Relaxed structures: Ag

In pure Ag, one Ag atom in 36 (site 1 of 2) was replaced by Ni or W. All runs used one cell of 36 atoms, in which the atoms and the lattice relaxed.

Ni substituting for Ag (site 1 of 2) in Ag (P63/mmc), 1 in 36, relaxed in r2SCAN (doubtful: the k-mesh, or the interpolation on it, may be too coarse):
{"group": "P-3m1", "cell": {"a": 8.63, "c": 9.538}, "sites": [["Ag", "1b", 0, 0, 0.5], ["Ag", "2d", "1/3", "2/3", 0.499], ["Ag", "2d", "1/3", "2/3", 0.9994], ["Ag", "6g", 0, 0.328, 0], ["Ag", "6h", 0, 0.3327, 0.5], ["Ag", "6i", 0.1092, 0.2183, 0.2448], ["Ag", "6i", 0.1108, 0.5554, 0.2487], ["Ag", "6i", 0.2224, 0.4447, 0.7497], ["Ni", "1a", 0, 0, 0]]}

Ni substituting for Ag (site 1 of 2) in Ag (P63/mmc), 1 in 36, relaxed in PBEsol (doubtful: the k-mesh, or the interpolation on it, may be too coarse):
{"group": "P-3m1", "cell": {"a": 8.534, "c": 9.406}, "sites": [["Ag", "1b", 0, 0, 0.5], ["Ag", "2d", "1/3", "2/3", 0.4991], ["Ag", "2d", "1/3", "2/3", 0.9995], ["Ag", "6g", 0, 0.3285, 0], ["Ag", "6h", 0, 0.3328, 0.5], ["Ag", "6i", 0.1093, 0.2186, 0.2454], ["Ag", "6i", 0.1108, 0.5554, 0.2488], ["Ag", "6i", 0.2223, 0.4447, 0.7497], ["Ni", "1a", 0, 0, 0]]}

Ni substituting for Ag (site 1 of 2) in Ag (P63/mmc), 1 in 36, relaxed in HSE06 (doubtful: the k-mesh, or the interpolation on it, may be too coarse):
{"group": "P-3m1", "cell": {"a": 8.697, "c": 9.625}, "sites": [["Ag", "1b", 0, 0, 0.5], ["Ag", "2d", "1/3", "2/3", 0.4993], ["Ag", "2d", "1/3", "2/3", 0.9993], ["Ag", "6g", 0, 0.3279, 0], ["Ag", "6h", 0, 0.3327, 0.5], ["Ag", "6i", 0.1091, 0.2183, 0.2448], ["Ag", "6i", 0.1108, 0.5554, 0.2487], ["Ag", "6i", 0.2223, 0.4446, 0.7498], ["Ni", "1a", 0, 0, 0]]}

W substituting for Ag (site 1 of 2) in Ag (P63/mmc), 1 in 36, relaxed in r2SCAN (doubtful: the k-mesh, or the interpolation on it, may be too coarse):
{"group": "P-3m1", "cell": {"a": 8.691, "c": 9.491}, "sites": [["Ag", "1b", 0, 0, 0.5], ["Ag", "2d", "1/3", "2/3", 0.4989], ["Ag", "2d", "1/3", "2/3", 0.9996], ["Ag", "6g", 0, 0.33, 0], ["Ag", "6h", 0, 0.3337, 0.5], ["Ag", "6i", 0.1098, 0.2197, 0.2475], ["Ag", "6i", 0.111, 0.5555, 0.2488], ["Ag", "6i", 0.2228, 0.4456, 0.7495], ["W", "1a", 0, 0, 0]]}

W substituting for Ag (site 1 of 2) in Ag (P63/mmc), 1 in 36, relaxed in PBEsol (doubtful: the k-mesh, or the interpolation on it, may be too coarse):
{"group": "P-3m1", "cell": {"a": 8.584, "c": 9.381}, "sites": [["Ag", "1b", 0, 0, 0.5], ["Ag", "2d", "1/3", "2/3", 0.4987], ["Ag", "2d", "1/3", "2/3", 0.9997], ["Ag", "6g", 0, 0.3304, 0], ["Ag", "6h", 0, 0.3338, 0.5], ["Ag", "6i", 0.1101, 0.2202, 0.2479], ["Ag", "6i", 0.1109, 0.5555, 0.2489], ["Ag", "6i", 0.2228, 0.4455, 0.7494], ["W", "1a", 0, 0, 0]]}

W substituting for Ag (site 1 of 2) in Ag (P63/mmc), 1 in 36, relaxed in HSE06 (doubtful: the k-mesh, or the interpolation on it, may be too coarse):
{"group": "P-3m1", "cell": {"a": 8.758, "c": 9.563}, "sites": [["Ag", "1b", 0, 0, 0.5], ["Ag", "2d", "1/3", "2/3", 0.4991], ["Ag", "2d", "1/3", "2/3", 0.9994], ["Ag", "6g", 0, 0.3288, 0], ["Ag", "6h", 0, 0.3338, 0.5], ["Ag", "6i", 0.1095, 0.2189, 0.2468], ["Ag", "6i", 0.111, 0.5555, 0.2485], ["Ag", "6i", 0.2227, 0.4454, 0.7498], ["W", "1a", 0, 0, 0]]}
